Relaxed structures: YSc2In2N5

The amount of C in YSc2In2N5 was varied, by putting it in place of one N atom (next to 3 Sc and 3 Y) in cells of 30 and 10 atoms. In each cell the atoms and the lattice relaxed.

YSc2In2N5 (R-3m), relaxed in PBEsol (VASP):
{"group": "R-3m", "cell": {"a": 3.28, "c": 39.782}, "sites": [["In", "6c", 0, 0, 0.2006], ["N", "3b", 0, 0, 0.5], ["N", "6c", 0, 0, 0.0987], ["N", "6c", 0, 0, 0.2974], ["Sc", "6c", 0, 0, 0.4015], ["Y", "3a", 0, 0, 0]]}

C substituting for N (next to 3 Sc and 3 Y) in YSc2In2N5 (R-3m), 6.67% C, relaxed in PBEsol (VASP):
30
Lattice="-4.9307 -2.8468 0.0003 -4.9307 2.8467 0.0006 1.6447 -0.9496 -13.2997" pbc="T T T"
Y -1.642 -0.971 -13.292
Y -4.911 -0.939 -13.292
Y 1.626 -0.939 -13.293
N -6.573 0 -11.837
N -3.287 -0.001 -11.838
N 0.001 -0.001 -11.838
Sc -3.286 -1.898 -10.573
Sc -4.93 0.948 -10.573
Sc -1.643 0.948 -10.582
N -4.931 -0.95 -9.351
N -1.643 -0.949 -9.351
N -3.286 1.897 -9.352
In -6.574 -0.001 -8.002
In -3.286 0.001 -8.002
In 0.001 -0.001 -8.002
N -3.287 -1.899 -6.656
N -4.93 0.949 -6.656
N -1.644 0.949 -6.656
In -4.93 -0.949 -5.306
In -1.643 -0.949 -5.307
In -3.287 1.897 -5.292
N -6.574 -0.001 -3.964
N -3.287 0 -3.964
N 0.001 -0.001 -3.964
Sc -3.287 -1.877 -2.726
Sc -4.948 0.939 -2.726
Sc -1.626 0.939 -2.726
N -4.93 -0.949 -1.441
N -1.643 -0.949 -1.442
C -3.287 1.898 -1.427

C substituting for N (next to 3 Sc and 3 Y) in YSc2In2N5 (R-3m), 6.67% C, relaxed in LDA (SIESTA):
30
Lattice="-4.9017 -2.8299 0.0003 -4.9018 2.8301 0.0007 1.6353 -0.9441 -13.2186" pbc="T T T"
Y -1.633 -0.965 -13.211
Y -4.882 -0.933 -13.211
Y 1.617 -0.934 -13.211
N -6.534 -0.001 -11.761
N -3.267 -0.001 -11.761
N 0.001 0 -11.762
Sc -3.266 -1.887 -10.511
Sc -4.9 0.943 -10.511
Sc -1.633 0.943 -10.521
N -4.902 -0.944 -9.307
N -1.633 -0.943 -9.308
N -3.266 1.886 -9.309
In -6.536 -0.001 -7.959
In -3.267 0.001 -7.959
In 0.001 0 -7.96
N -3.267 -1.888 -6.616
N -4.9 0.944 -6.615
N -1.634 0.943 -6.615
In -4.901 -0.943 -5.268
In -1.634 -0.944 -5.268
In -3.268 1.887 -5.254
N -6.536 -0.001 -3.926
N -3.267 0.001 -3.926
N 0.002 -0.001 -3.926
Sc -3.267 -1.865 -2.707
Sc -4.92 0.932 -2.707
Sc -1.615 0.932 -2.707
N -4.901 -0.943 -1.438
N -1.634 -0.944 -1.439
C -3.268 1.887 -1.419

C substituting for N (next to 3 Sc and 3 Y) in YSc2In2N5 (R-3m), 20% C, relaxed in PBEsol (VASP):
10
Lattice="-3.2835 0 0 1.6418 -2.8436 0 1.6418 0.9479 13.5316" pbc="T T T"
Y 0 0 0.102
N 0 -1.896 1.543
Sc -1.642 -0.948 2.816
N 0 0 4.039
In 0 -1.896 5.389
N -1.642 -0.948 6.739
In 0 0 8.088
N 0 -1.896 9.439
Sc 1.642 -0.948 10.668
C 0 0 12.069

C substituting for N (next to 3 Sc and 3 Y) in YSc2In2N5 (R-3m), 20% C, relaxed in LDA (SIESTA):
10
Lattice="-3.2638 0 0 1.6319 -2.8266 0 1.6319 0.9422 13.4513" pbc="T T T"
Y 0 0 0.1
N 0 -1.884 1.539
Sc -1.632 -0.942 2.796
N 0 0 4.002
In 0 -1.884 5.35
N -1.632 -0.942 6.7
In 0 0 8.045
N 0 -1.884 9.396
Sc 1.632 -0.942 10.607
C 0 0 11.995
